Computed properties of SrRhPdO6 (P312)

The starting structure is a calculated one from the Alexandria database (agm005081411).

Method
r2SCAN: meta-GGA DFT (VASP), gave the structure
PBEsol: plane-wave DFT (VASP), relaxed for itself
PET-OMat-S: machine-learned potential, relaxed for itself

Computing times, on virtual CPUs of a shared Intel Xeon server
Method | k-points | One run
r2SCAN (VASP) | 8×8×7 | not given
r2SCAN (GPAW) | 8×8×7 | 8.5 min on 8 CPUs
PBEsol (VASP) | 8×8×7 | not given
HSE06 (VASP) | 8×8×6 | not given
PET-OMat-S | n/a | under 1 s on 1 CPU
PBEsol+DMFT (w2dynamics) | 8×8×8 | not given
One run is the wall time to compute the 9-atom cell from scratch, at fixed geometry with those k-points, plus any analysis of its bands, orbitals and charges, which differs between methods. HSE06 (VASP) takes its exact exchange from every second k-point along each axis. DMFT's k-points and times are for primitive cells, which can have fewer atoms, and one run covers its bands and all the iterations of its loop.

r2SCAN tends to overstate a metal's moments. r2SCAN often misses the gap of magnetic compounds like this one. The density of states is a broadened average over interpolated bands, and can be 20% or more from the value at the Fermi level itself. The spins were started parallel, and another order may lie lower.

Structure
{"space_group": "P312 (No. 149)", "abc_angstrom": [5.181, 5.181, 5.369], "angles": [90, 90, 120], "sites": [["O", "6l", 0.6315, 0.0074, 0.3], ["Sr", "1a", 0, 0, 0], ["Rh", "1f", 0.6667, 0.3333, 0.5], ["Pd", "1d", 0.3333, 0.6667, 0.5]]}

Stability
At 0 K, PET-OMat-S finds no imaginary vibration in a supercell of 72 atoms.

Properties
Property | Method and value
Formation energy (eV/atom) | r2SCAN gives −1.205, PBEsol gives −1.138
Spin moment per atom (μB) | r2SCAN gives 0.33, PBEsol gives 0.30
Volume per atom (Å³) | r2SCAN gives 13.87, PBEsol gives 13.64, PET-OMat-S gives 14.20
Bulk modulus (GPa) | PET-OMat-S gives 91
Density of states at E_F (states/eV per atom) | r2SCAN gives 0.10, PBEsol gives 0.41

It has no band gap in r2SCAN, and the states at the Fermi level are mainly O p and Rh d. Local-orbital vdW-DF-cx in the program SIESTA disagrees on the density of states at E_F, giving 1.23 states/eV per atom. Dynamical mean-field theory (PBEsol+DMFT in w2dynamics; U = 5.2 eV and J = 0.7 eV on Pd d; U = 4.5 eV and J = 0.67 eV on Rh d; a static U of 8 eV on O p) describes the paramagnet at 600 K. Such results depend on U and J, and a gap is typically 0.6 eV off. The paramagnet is an insulator, whose states are 40% Rh and Pd d just below the gap and 59% just above. It has a gap of about 0.3 eV and unscreened d moments of up to 1.9 μB.